Orthorhombic CsRb3Fe2O4 from first principles

This crystal was built from Cs2NiO2 (I4/mmm) by replacing 75% of the Cs by Rb in an ordered pattern, then replacing Ni by Fe.

The geometry is from r2SCAN (500 eV cutoff) under symmetry constraints. Values from the hybrid HSE06 and PBEsol follow a separate relaxation.

Computing times, on virtual CPUs of a shared Intel Xeon server
Method | k-points | One run
r2SCAN | 6×6×6 | 4.8 min on 2 CPUs
PBEsol | 6×6×6 | 5.8 min on 1 CPU
r2SCAN+rVV10 | 6×6×6 | 2.1 min on 2 CPUs
HSE06 | 6×6×6 | 2.2 min on 12 CPUs
One run is the wall time to compute the 10-atom cell from scratch, at fixed geometry with those k-points, plus any analysis of its bands, orbitals and charges, which differs between methods.

Bulk CsRb3Fe2O4 was computed with parallel spins. At its relaxed geometry under PBEsol, the lower of two antiparallel starts ends within 15 meV per magnetic atom, so the true order is left open.

data_CsRb3Fe2O4
_symmetry_space_group_name_H-M 'Amm2'
_symmetry_Int_Tables_number 38
_cell_length_a 5.809
_cell_length_b 5.82
_cell_length_c 14.032
_cell_angle_alpha 90
_cell_angle_beta 90
_cell_angle_gamma 90
loop_
_atom_site_label
_atom_site_fract_x
_atom_site_fract_y
_atom_site_fract_z
O1 0 0 0.1267
O2 0.5 0 0.6202
O3 0.5 0 0.3709
O4 0 0 0.8781
Fe1 0 0 0.0023
Fe2 0.5 0 0.4958
Rb1 0 0 0.339
Rb2 0.5 0 0.8376
Rb3 0.5 0 0.1616
Cs1 0 0 0.6676

Cs has 5 O at 2.95 to 2.98 Å; Rb has 5 O at 2.94 to 3.05 Å.

Property | r2SCAN | HSE06 | PBEsol
Band gap (eV) | 0.00 | 1.11 | 0.00
Formation energy (eV/atom) | −1.274 | −1.223 | −1.088
Spin moment per atom (μB) | 0.80 | 0.80 | 0.80
Volume per atom (Å³) | 23.72 | 24.76 | 23.08
Harmonic-mean electron mass (m_e) | n/a | 0.733 | n/a

It has no band gap in r2SCAN. PBEsol+DMFT in the program w2dynamics has no result, as its self-consistent loop didn't settle.

At 0 K, r2SCAN finds it unstable, with imaginary vibration at the zone centre (down to 137i cm⁻¹).